Relaxed structures: K2LiFeF6

One point defect at a time was put into K2LiFeF6: Li vacancy; Fe vacancy; Li-on-Fe antisite. The perfect cell has 40 atoms. Its lattice was held, and the atoms relaxed.

K2LiFeF6 (Fm-3m), spin-polarized, relaxed in r2SCAN (our DFT code):
{"group": "Fm-3m", "cell": {"a": 7.981}, "sites": [["F", "24e", 0, 0, 0.2569], ["Fe", "4b", 0, 0, 0.5], ["K", "8c", 0.25, 0.25, 0.25], ["Li", "4a", 0, 0, 0]]}

K2LiFeF6 (Fm-3m), spin-polarized, relaxed in PBEsol (our DFT code):
{"group": "Fm-3m", "cell": {"a": 7.996}, "sites": [["F", "24e", 0, 0, 0.257], ["Fe", "4b", 0, 0, 0.5], ["K", "8c", 0.25, 0.25, 0.25], ["Li", "4a", 0, 0, 0]]}

K2LiFeF6 (Fm-3m), spin-polarized, relaxed in LDA+U (GPAW):
{"group": "Fm-3m", "cell": {"a": 7.816}, "sites": [["F", "24e", 0, 0, 0.2544], ["Fe", "4b", 0, 0, 0.5], ["K", "8c", 0.25, 0.25, 0.25], ["Li", "4a", 0, 0, 0]]}

K2LiFeF6 (Fm-3m), spin-polarized, relaxed in r2SCAN+rVV10 (our DFT code):
{"group": "Fm-3m", "cell": {"a": 7.928}, "sites": [["F", "24e", 0, 0, 0.2558], ["Fe", "4b", 0, 0, 0.5], ["K", "8c", 0.25, 0.25, 0.25], ["Li", "4a", 0, 0, 0]]}

A neutral Li vacancy in K2LiFeF6 (Fm-3m), 40-atom cell, spin-polarized, relaxed in r2SCAN (our DFT code):
{"group": "Pm-3m", "cell": {"a": 7.981}, "sites": [["F", "6e", 0, 0, 0.2698], ["F", "6f", 0.2566, 0.5, 0.5], ["F", "12h", 0, 0.2427, 0.5], ["Fe", "1b", 0.5, 0.5, 0.5], ["Fe", "3d", 0, 0, 0.5], ["K", "8g", 0.247, 0.247, 0.247], ["Li", "3c", 0, 0.5, 0.5]]}

A neutral Li vacancy in K2LiFeF6 (Fm-3m), 40-atom cell, spin-polarized, relaxed in PBEsol (our DFT code):
{"group": "Pm-3m", "cell": {"a": 7.996}, "sites": [["F", "6e", 0, 0, 0.2706], ["F", "6f", 0.2567, 0.5, 0.5], ["F", "12h", 0, 0.2427, 0.5], ["Fe", "1b", 0.5, 0.5, 0.5], ["Fe", "3d", 0, 0, 0.5], ["K", "8g", 0.2472, 0.2472, 0.2472], ["Li", "3c", 0, 0.5, 0.5]]}

A neutral Li vacancy in K2LiFeF6 (Fm-3m), 40-atom cell, spin-polarized, relaxed in r2SCAN+rVV10 (our DFT code):
{"group": "Pm-3m", "cell": {"a": 7.928}, "sites": [["F", "6e", 0, 0, 0.2683], ["F", "6f", 0.2555, 0.5, 0.5], ["F", "12h", 0, 0.2437, 0.5], ["Fe", "1b", 0.5, 0.5, 0.5], ["Fe", "3d", 0, 0, 0.5], ["K", "8g", 0.247, 0.247, 0.247], ["Li", "3c", 0, 0.5, 0.5]]}

A neutral Fe vacancy in K2LiFeF6 (Fm-3m), 40-atom cell, spin-polarized, relaxed in r2SCAN (our DFT code):
{"group": "Pm-3m", "cell": {"a": 7.981}, "sites": [["F", "6e", 0, 0, 0.2592], ["F", "6f", 0.2162, 0.5, 0.5], ["F", "12h", 0, 0.2259, 0.5], ["Fe", "3d", 0, 0, 0.5], ["K", "8g", 0.2732, 0.2732, 0.2732], ["Li", "1a", 0, 0, 0], ["Li", "3c", 0, 0.5, 0.5]]}

A neutral Fe vacancy in K2LiFeF6 (Fm-3m), 40-atom cell, spin-polarized, relaxed in PBEsol (our DFT code):
{"group": "Pm-3m", "cell": {"a": 7.996}, "sites": [["F", "6e", 0, 0, 0.2591], ["F", "6f", 0.216, 0.5, 0.5], ["F", "12h", 0, 0.2248, 0.5], ["Fe", "3d", 0, 0, 0.5], ["K", "8g", 0.2753, 0.2753, 0.2753], ["Li", "1a", 0, 0, 0], ["Li", "3c", 0, 0.5, 0.5]]}

A neutral Fe vacancy in K2LiFeF6 (Fm-3m), 40-atom cell, spin-polarized, relaxed in r2SCAN+rVV10 (our DFT code):
{"group": "Pm-3m", "cell": {"a": 7.928}, "sites": [["F", "6e", 0, 0, 0.258], ["F", "6f", 0.2177, 0.5, 0.5], ["F", "12h", 0, 0.2274, 0.5], ["Fe", "3d", 0, 0, 0.5], ["K", "8g", 0.2722, 0.2722, 0.2722], ["Li", "1a", 0, 0, 0], ["Li", "3c", 0, 0.5, 0.5]]}

A neutral Li-on-Fe antisite in K2LiFeF6 (Fm-3m), 40-atom cell, spin-polarized, relaxed in r2SCAN (our DFT code):
{"group": "Pm-3m", "cell": {"a": 7.981}, "sites": [["F", "6e", 0, 0, 0.2586], ["F", "6f", 0.234, 0.5, 0.5], ["F", "12h", 0, 0.2314, 0.5], ["Fe", "3d", 0, 0, 0.5], ["K", "8g", 0.2638, 0.2638, 0.2638], ["Li", "1a", 0, 0, 0], ["Li", "1b", 0.5, 0.5, 0.5], ["Li", "3c", 0, 0.5, 0.5]]}

A neutral Li-on-Fe antisite in K2LiFeF6 (Fm-3m), 40-atom cell, spin-polarized, relaxed in PBEsol (our DFT code):
{"group": "Pm-3m", "cell": {"a": 7.996}, "sites": [["F", "6e", 0, 0, 0.2598], ["F", "6f", 0.2341, 0.5, 0.5], ["F", "12h", 0, 0.231, 0.5], ["Fe", "3d", 0, 0, 0.5], ["K", "8g", 0.2661, 0.2661, 0.2661], ["Li", "1a", 0, 0, 0], ["Li", "1b", 0.5, 0.5, 0.5], ["Li", "3c", 0, 0.5, 0.5]]}

A neutral Li-on-Fe antisite in K2LiFeF6 (Fm-3m), 40-atom cell, spin-polarized, relaxed in r2SCAN+rVV10 (our DFT code):
{"group": "Pm-3m", "cell": {"a": 7.928}, "sites": [["F", "6e", 0, 0, 0.2575], ["F", "6f", 0.2349, 0.5, 0.5], ["F", "12h", 0, 0.2328, 0.5], ["Fe", "3d", 0, 0, 0.5], ["K", "8g", 0.2633, 0.2633, 0.2633], ["Li", "1a", 0, 0, 0], ["Li", "1b", 0.5, 0.5, 0.5], ["Li", "3c", 0, 0.5, 0.5]]}
